Relaxed structures: CoTe5

Hydrostatic pressure was applied to CoTe5. The atoms and the lattice relaxed at each pressure.

CoTe5 (P2/m), relaxed in LDA (CP2K):
{"group": "P2/m", "cell": {"a": 3.878, "b": 5.906, "c": 7.399, "beta": 104.16}, "sites": [["Co", "1a", 0, 0, 0], ["Te", "1b", 0, 0.5, 0], ["Te", "2m", 0.3944, 0, 0.7732], ["Te", "2n", 0.3403, 0.5, 0.6734]]}

CoTe5 (P2/m), at 1 GPa, relaxed in PBEsol (our DFT code):
{"group": "P2/m", "cell": {"a": 3.851, "b": 5.856, "c": 7.343, "beta": 104.1}, "sites": [["Co", "1a", 0, 0, 0], ["Te", "1b", 0, 0.5, 0], ["Te", "2m", 0.3945, 0, 0.7722], ["Te", "2n", 0.3408, 0.5, 0.6737]]}

CoTe5 (P2/m), at 1 GPa, relaxed in LDA (CP2K):
{"group": "P2/m", "cell": {"a": 3.855, "b": 5.883, "c": 7.331, "beta": 104.25}, "sites": [["Co", "1a", 0, 0, 0], ["Te", "1b", 0, 0.5, 0], ["Te", "2m", 0.3927, 0, 0.7704], ["Te", "2n", 0.3378, 0.5, 0.6714]]}

CoTe5 (P2/m), at 2 GPa, relaxed in PBEsol (our DFT code):
{"group": "P2/m", "cell": {"a": 3.829, "b": 5.834, "c": 7.281, "beta": 104.16}, "sites": [["Co", "1a", 0, 0, 0], ["Te", "1b", 0, 0.5, 0], ["Te", "2m", 0.3929, 0, 0.7695], ["Te", "2n", 0.3389, 0.5, 0.672]]}

CoTe5 (P2/m), at 2 GPa, relaxed in BEEF-vdW (VASP) (doubtful):
{"group": "P2/m", "cell": {"a": 3.945, "b": 5.96, "c": 7.442, "beta": 104.66}, "sites": [["Co", "1a", 0, 0, 0], ["Te", "1b", 0, 0.5, 0], ["Te", "2m", 0.3895, 0, 0.7674], ["Te", "2n", 0.3458, 0.5, 0.6812]]}

CoTe5 (P2/m), at 2 GPa, relaxed in LDA (CP2K):
{"group": "P2/m", "cell": {"a": 3.838, "b": 5.861, "c": 7.275, "beta": 104.3}, "sites": [["Co", "1a", 0, 0, 0], ["Te", "1b", 0, 0.5, 0], ["Te", "2m", 0.3915, 0, 0.768], ["Te", "2n", 0.3371, 0.5, 0.6705]]}

CoTe5 (P2/m), at 3 GPa, relaxed in PBEsol (our DFT code):
{"group": "P2/m", "cell": {"a": 3.81, "b": 5.814, "c": 7.227, "beta": 104.25}, "sites": [["Co", "1a", 0, 0, 0], ["Te", "1b", 0, 0.5, 0], ["Te", "2m", 0.3914, 0, 0.7671], ["Te", "2n", 0.3377, 0.5, 0.6709]]}

CoTe5 (P2/m), at 3 GPa, relaxed in BEEF-vdW (VASP) (doubtful):
{"group": "P2/m", "cell": {"a": 3.914, "b": 5.936, "c": 7.359, "beta": 104.55}, "sites": [["Co", "1a", 0, 0, 0], ["Te", "1b", 0, 0.5, 0], ["Te", "2m", 0.3893, 0, 0.7645], ["Te", "2n", 0.3434, 0.5, 0.6771]]}

CoTe5 (P2/m), at 3 GPa, relaxed in r2SCAN (our DFT code) (doubtful):
{"group": "P2/m", "cell": {"a": 3.88, "b": 5.868, "c": 7.33, "beta": 104.5}, "sites": [["Co", "1a", 0, 0, 0], ["Te", "1b", 0, 0.5, 0], ["Te", "2m", 0.3891, 0, 0.7641], ["Te", "2n", 0.3448, 0.5, 0.6796]]}

CoTe5 (P2/m), at 3 GPa, relaxed in HSE06 (our DFT code) (doubtful):
{"group": "P2/m", "cell": {"a": 3.812, "b": 5.73, "c": 7.465, "beta": 103.9}, "sites": [["Co", "1a", 0, 0, 0], ["Te", "1b", 0, 0.5, 0], ["Te", "2m", 0.3898, 0, 0.7658], ["Te", "2n", 0.341, 0.5, 0.6758]]}

CoTe5 (P2/m), at 3 GPa, relaxed in LDA (CP2K):
{"group": "P2/m", "cell": {"a": 3.821, "b": 5.84, "c": 7.223, "beta": 104.38}, "sites": [["Co", "1a", 0, 0, 0], ["Te", "1b", 0, 0.5, 0], ["Te", "2m", 0.3901, 0, 0.7658], ["Te", "2n", 0.3361, 0.5, 0.6697]]}
